Relaxed structures: SrCa2ZnO4

The amount of Ga in SrCa2ZnO4 was varied, by putting it in place of one Zn atom in cells of 48 and 32 atoms. In each cell the atoms and the lattice relaxed.

SrCa2ZnO4 (Cmcm), relaxed in PBEsol:
{"group": "Cmcm", "cell": {"a": 3.361, "b": 11.352, "c": 11.609}, "sites": [["Ca", "8f", 0, 0.3702, 0.5432], ["O", "4a", 0, 0, 0], ["O", "4c", 0, 0.4412, 0.75], ["O", "8f", 0, 0.2641, 0.1223], ["Sr", "4c", 0, 0.1129, 0.75], ["Zn", "4c", 0, 0.1548, 0.25]]}

SrCa2ZnO4 (Cmcm), relaxed in r2SCAN+rVV10:
{"group": "Cmcm", "cell": {"a": 3.371, "b": 11.381, "c": 11.614}, "sites": [["Ca", "8f", 0, 0.3701, 0.5434], ["O", "4a", 0, 0, 0], ["O", "4c", 0, 0.4399, 0.75], ["O", "8f", 0, 0.2639, 0.1224], ["Sr", "4c", 0, 0.1124, 0.75], ["Zn", "4c", 0, 0.155, 0.25]]}

Ga substituting for Zn in SrCa2ZnO4 (Cmcm), 16.7% Ga, relaxed in r2SCAN:
{"group": "Amm2", "cell": {"a": 11.699, "b": 10.2, "c": 11.444}, "sites": [["Ca", "4c", 0.2069, 0, 0.7027], ["Ca", "4c", 0.295, 0, 0.9622], ["Ca", "8f", 0.2058, 0.166, 0.2032], ["Ca", "8f", 0.2902, 0.1691, 0.4618], ["Ga", "2b", 0.5, 0, 0.489], ["O", "2a", 0, 0, 0.7739], ["O", "2b", 0.5, 0, 0.8951], ["O", "4c", 0.1278, 0, 0.0684], ["O", "4c", 0.2476, 0, 0.3349], ["O", "4c", 0.3772, 0, 0.5928], ["O", "4d", 0, 0.167, 0.2732], ["O", "4e", 0.5, 0.1581, 0.3993], ["O", "8f", 0.1278, 0.1667, 0.5697], ["O", "8f", 0.2562, 0.1661, 0.8302], ["O", "8f", 0.3723, 0.1669, 0.0984], ["Sr", "2a", 0, 0, 0.4454], ["Sr", "2b", 0.5, 0, 0.215], ["Sr", "4d", 0, 0.1662, 0.9474], ["Sr", "4e", 0.5, 0.1697, 0.7252], ["Zn", "2a", 0, 0, 0.1783], ["Zn", "4d", 0, 0.1663, 0.6789], ["Zn", "4e", 0.5, 0.1672, 0.99]]}

Ga substituting for Zn in SrCa2ZnO4 (Cmcm), 16.7% Ga, relaxed in PBEsol:
{"group": "Amm2", "cell": {"a": 11.639, "b": 10.138, "c": 11.38}, "sites": [["Ca", "4c", 0.207, 0, 0.7028], ["Ca", "4c", 0.295, 0, 0.9619], ["Ca", "8f", 0.206, 0.166, 0.2033], ["Ca", "8f", 0.29, 0.1692, 0.4617], ["Ga", "2b", 0.5, 0, 0.4881], ["O", "2a", 0, 0, 0.7761], ["O", "2b", 0.5, 0, 0.8932], ["O", "4c", 0.1281, 0, 0.0682], ["O", "4c", 0.2486, 0, 0.3348], ["O", "4c", 0.3768, 0, 0.5932], ["O", "4d", 0, 0.167, 0.2755], ["O", "4e", 0.5, 0.159, 0.397], ["O", "8f", 0.128, 0.1667, 0.5695], ["O", "8f", 0.2569, 0.1661, 0.8299], ["O", "8f", 0.3721, 0.1668, 0.0986], ["Sr", "2a", 0, 0, 0.4464], ["Sr", "2b", 0.5, 0, 0.2142], ["Sr", "4d", 0, 0.1662, 0.9483], ["Sr", "4e", 0.5, 0.1696, 0.7246], ["Zn", "2a", 0, 0, 0.1792], ["Zn", "4d", 0, 0.1663, 0.6798], ["Zn", "4e", 0.5, 0.1672, 0.9893]]}

Ga substituting for Zn in SrCa2ZnO4 (Cmcm), 16.7% Ga, relaxed in r2SCAN+rVV10:
{"group": "Amm2", "cell": {"a": 11.643, "b": 10.169, "c": 11.405}, "sites": [["Ca", "4c", 0.2069, 0, 0.7026], ["Ca", "4c", 0.2951, 0, 0.9622], ["Ca", "8f", 0.2057, 0.166, 0.2032], ["Ca", "8f", 0.2903, 0.1692, 0.4618], ["Ga", "2b", 0.5, 0, 0.4887], ["O", "2a", 0, 0, 0.7746], ["O", "2b", 0.5, 0, 0.8946], ["O", "4c", 0.1279, 0, 0.0683], ["O", "4c", 0.2479, 0, 0.3349], ["O", "4c", 0.377, 0, 0.5928], ["O", "4d", 0, 0.167, 0.2739], ["O", "4e", 0.5, 0.1584, 0.3987], ["O", "8f", 0.1279, 0.1667, 0.5696], ["O", "8f", 0.2566, 0.1661, 0.83], ["O", "8f", 0.3722, 0.1669, 0.0985], ["Sr", "2a", 0, 0, 0.4457], ["Sr", "2b", 0.5, 0, 0.215], ["Sr", "4d", 0, 0.1663, 0.9475], ["Sr", "4e", 0.5, 0.1697, 0.7252], ["Zn", "2a", 0, 0, 0.1788], ["Zn", "4d", 0, 0.1663, 0.6794], ["Zn", "4e", 0.5, 0.1672, 0.9895]]}

Ga substituting for Zn in SrCa2ZnO4 (Cmcm), 25% Ga, relaxed in r2SCAN:
32
Lattice="1.7096 5.7261 0 -6.8304 -0.0023 0 3.4152 0.0012 11.7279" pbc="T T T"
O -3.424 0.06 0.123
Ca -3.376 4.24 0.484
Ca -0.036 4.254 0.483
O -1.678 2.663 1.426
O -5.14 2.735 1.494
Sr -3.39 1.227 2.932
Sr -0.028 1.349 2.932
Zn -1.717 3.915 2.932
Ga 1.717 3.966 2.932
O -3.452 4.978 2.932
O 0.045 4.967 2.932
O -1.678 2.663 4.438
O 1.69 2.737 4.37
Ca -3.376 4.24 5.38
Ca -0.036 4.254 5.381
O -3.424 0.06 5.741
O 1.717 5.635 6.092
Ca -1.714 1.489 6.407
Ca 1.711 1.485 6.382
O -3.425 2.999 7.276
O 0.007 3.014 7.279
Sr 1.711 4.489 8.541
O -1.707 0.726 8.804
O 1.708 0.727 8.788
Zn -3.415 1.806 8.8
Zn 0 1.808 8.792
Sr -1.704 4.488 9.051
O -0.01 3.001 10.316
O 3.422 3.015 10.313
Ca -1.704 1.483 11.21
Ca 1.701 1.49 11.185
O -1.699 5.633 11.5

Ga substituting for Zn in SrCa2ZnO4 (Cmcm), 25% Ga, relaxed in PBEsol:
32
Lattice="1.6989 5.6959 0 -6.7866 -0.0026 0 3.3933 0.0013 11.6738" pbc="T T T"
O -3.402 0.066 0.142
Ca -3.353 4.219 0.481
Ca -0.037 4.232 0.48
O -1.665 2.648 1.416
O -5.109 2.716 1.481
Sr -3.369 1.226 2.918
Sr -0.027 1.352 2.918
Zn -1.706 3.901 2.918
Ga 1.707 3.953 2.918
O -3.43 4.98 2.918
O 0.045 4.968 2.918
O -1.665 2.648 4.421
O 1.678 2.718 4.356
Ca -3.353 4.219 5.356
Ca -0.037 4.232 5.357
O -3.402 0.066 5.695
O 1.705 5.599 6.066
Ca -1.704 1.479 6.375
Ca 1.7 1.474 6.351
O -3.404 2.983 7.236
O 0.008 2.999 7.241
Sr 1.701 4.461 8.487
O 1.697 0.7 8.747
O -1.696 0.699 8.763
Zn -3.393 1.791 8.759
Zn 0 1.792 8.751
Sr -1.693 4.459 9.023
O -0.011 2.984 10.274
O 3.401 3 10.27
Ca 1.69 1.48 11.135
Ca -1.693 1.473 11.16
O -1.688 5.598 11.445

Ga substituting for Zn in SrCa2ZnO4 (Cmcm), 25% Ga, relaxed in r2SCAN+rVV10:
32
Lattice="1.7039 5.7043 0 -6.8084 -0.0021 0 3.4042 0.001 11.6638" pbc="T T T"
O -3.413 0.059 0.111
Ca -3.368 4.227 0.479
Ca -0.034 4.24 0.48
O -1.675 2.653 1.416
O -5.121 2.725 1.482
Sr -3.379 1.228 2.916
Sr -0.026 1.341 2.916
Zn -1.712 3.904 2.916
Ga 1.712 3.959 2.916
O -3.434 4.969 2.916
O 0.038 4.956 2.916
O 1.687 2.727 4.349
O -1.675 2.653 4.416
Ca -3.368 4.227 5.353
Ca -0.034 4.24 5.352
O -3.413 0.059 5.721
O 1.71 5.621 6.046
Ca 1.703 1.482 6.348
Ca -1.707 1.483 6.372
O -3.409 2.993 7.242
O 0.002 3.006 7.243
Sr 1.705 4.459 8.533
O 1.702 0.712 8.738
Zn 0 1.787 8.744
O -1.702 0.711 8.758
Zn -3.404 1.786 8.752
Sr -1.7 4.458 8.962
O -0.005 2.994 10.254
O 3.407 3.007 10.252
Ca -1.701 1.481 11.148
Ca 1.697 1.484 11.124
O -1.694 5.62 11.45
